Monoclinic FeNiI4 from first principles

This crystal was built from FeNiCl4 (C2/m; itself made from NiCl2 by substitution) by replacing Cl by I.

How was it computed?
VASP relaxed the cell in rev-vdW-DF2, with PBE PAW potentials (Fe, Ni, I), a 450 eV cutoff, Gaussian smearing of 0.1 eV.

Computing times, on virtual CPUs of a shared server
Method | k-points | One run
rev-vdW-DF2 (VASP) | 11×11×6 | 9 min on 16 CPUs
One run is the wall time to compute the 6-atom cell from scratch, at fixed geometry with those k-points, plus any analysis of its bands, orbitals and charges, which differs between methods.

The density of states is a broadened average over interpolated bands, and can be 20% or more from the value at the Fermi level itself. rev-vdW-DF2 often misses the gap of magnetic compounds like this one. The formation energy's elemental references include the I2 molecule. The spins were started parallel, and another order may lie lower.

What does the calculation predict?
Property | rev-vdW-DF2
Formation energy (eV/atom) | −0.379
Spin moment per atom (μB) | 0.99
Volume per atom (Å³) | 29.80
Density of states at E_F (states/eV per atom) | 0.90

It has no band gap in rev-vdW-DF2, and the states at the Fermi level are mainly Fe d.

Where are the atoms?
The crystal is monoclinic, C2/m (No. 12), with a = 13.423 Å, b = 3.937 Å, c = 6.867 Å, β = 99.9°. Its sites are I 4i (0.3800, 0, 0.132), 4i (0.1159, 0, 0.375); Fe 2a (0, 0, 0); Ni 2d (0, 1/2, 1/2).